Relaxed structures: Ce2GaSb4As

Biaxial strain was applied to Ce2GaSb4As in the (001) plane. Positive strain is tensile. The atoms and the rest of the lattice relaxed, so that the only stress is the imposed one.

Ce2GaSb4As (I4mm), -1.2% biaxial strain in the (001) plane, relaxed in r2SCAN (VASP):
{"group": "I4mm", "cell": {"a": 4.377, "c": 20.495}, "sites": [["As", "2a", 0, 0, 0.38], ["Ce", "2a", 0, 0, 0.1252], ["Ce", "2a", 0, 0, 0.8761], ["Ga", "2a", 0, 0, 0.614], ["Sb", "4b", 0, 0.5, 0.0057], ["Sb", "4b", 0, 0.5, 0.2466]]}

Ce2GaSb4As (I4mm), -1.2% biaxial strain in the (001) plane, relaxed in PBEsol (VASP):
{"group": "I4mm", "cell": {"a": 4.349, "c": 19.778}, "sites": [["As", "2a", 0, 0, 0.3799], ["Ce", "2a", 0, 0, 0.1222], ["Ce", "2a", 0, 0, 0.8785], ["Ga", "2a", 0, 0, 0.6179], ["Sb", "4b", 0, 0.5, 0.0038], ["Sb", "4b", 0, 0.5, 0.2469]]}

Ce2GaSb4As (I4mm), -2.4% biaxial strain in the (001) plane, relaxed in r2SCAN (VASP):
{"group": "I4mm", "cell": {"a": 4.324, "c": 20.849}, "sites": [["As", "2a", 0, 0, 0.379], ["Ce", "2a", 0, 0, 0.1271], ["Ce", "2a", 0, 0, 0.8743], ["Ga", "2a", 0, 0, 0.6137], ["Sb", "4b", 0, 0.5, 0.0064], ["Sb", "4b", 0, 0.5, 0.2465]]}

Ce2GaSb4As (I4mm), -2.4% biaxial strain in the (001) plane, relaxed in PBEsol (VASP):
{"group": "I4mm", "cell": {"a": 4.296, "c": 20.053}, "sites": [["As", "2a", 0, 0, 0.3789], ["Ce", "2a", 0, 0, 0.1235], ["Ce", "2a", 0, 0, 0.8773], ["Ga", "2a", 0, 0, 0.6183], ["Sb", "4b", 0, 0.5, 0.0041], ["Sb", "4b", 0, 0.5, 0.2469]]}

Ce2GaSb4As (I4mm), -3.6% biaxial strain in the (001) plane, relaxed in r2SCAN (VASP):
{"group": "I4mm", "cell": {"a": 4.271, "c": 21.231}, "sites": [["As", "2a", 0, 0, 0.3784], ["Ce", "2a", 0, 0, 0.1286], ["Ce", "2a", 0, 0, 0.8719], ["Ga", "2a", 0, 0, 0.6134], ["Sb", "4b", 0, 0.5, 0.0073], ["Sb", "4b", 0, 0.5, 0.2465]]}

Ce2GaSb4As (I4mm), -3.6% biaxial strain in the (001) plane, relaxed in PBEsol (VASP):
{"group": "I4mm", "cell": {"a": 4.243, "c": 20.337}, "sites": [["As", "2a", 0, 0, 0.3779], ["Ce", "2a", 0, 0, 0.125], ["Ce", "2a", 0, 0, 0.876], ["Ga", "2a", 0, 0, 0.6187], ["Sb", "4b", 0, 0.5, 0.0044], ["Sb", "4b", 0, 0.5, 0.2468]]}

Ce2GaSb4As (I4mm), -3.6% biaxial strain in the (001) plane, other dimensions held, relaxed in r2SCAN (VASP):
{"group": "I4mm", "cell": {"a": 4.271, "c": 20.163}, "sites": [["As", "2a", 0, 0, 0.3789], ["Ce", "2a", 0, 0, 0.1253], ["Ce", "2a", 0, 0, 0.876], ["Ga", "2a", 0, 0, 0.6165], ["Sb", "4b", 0, 0.5, 0.0049], ["Sb", "4b", 0, 0.5, 0.2468]]}

Ce2GaSb4As (I4mm), -3.6% biaxial strain in the (001) plane, other dimensions held, relaxed in PBEsol (VASP):
{"group": "I4mm", "cell": {"a": 4.243, "c": 19.539}, "sites": [["As", "2a", 0, 0, 0.379], ["Ce", "2a", 0, 0, 0.123], ["Ce", "2a", 0, 0, 0.8776], ["Ga", "2a", 0, 0, 0.619], ["Sb", "4b", 0, 0.5, 0.0035], ["Sb", "4b", 0, 0.5, 0.2472]]}
